Relaxed structures: GeO2

In GeO2, a fraction x of the Ge atoms was replaced by Sn. Every composition used one cell of 9 atoms with 3 of these sites, and the atoms and the lattice relaxed.

GeO2 (R32), unstable to distortion according to a learned potential, relaxed in PBE (GPAW) (doubtful):
{"group": "R32", "cell": {"a": 8.527, "c": 8.42}, "sites": [["Ge", "9e", 0, 0.216, 0.5], ["O", "9d", 0, 0.3166, 0], ["O", "9e", 0, 0.7985, 0.5]]}

SnGe2O6 (C2), unstable to distortion according to a learned potential, relaxed in PBE (GPAW) (doubtful):
{"group": "C2", "cell": {"a": 7.374, "b": 9.37, "c": 5.666, "beta": 97.78}, "sites": [["Ge", "4c", 0.1131, 0.6022, 0.2732], ["O", "2a", 0, 0.6695, 0], ["O", "2b", 0, 0.682, 0.5], ["O", "4c", 0.1208, 0.4125, 0.2858], ["O", "4c", 0.1587, 0.1643, 0.709], ["Sn", "2b", 0, 0.2904, 0.5]]}

SnO2 (R32), relaxed in PBE (GPAW):
{"group": "R32", "cell": {"a": 9.489, "c": 9.279}, "sites": [["O", "9d", 0, 0.3197, 0], ["O", "9e", 0, 0.8028, 0.5], ["Sn", "9e", 0, 0.2158, 0.5]]}
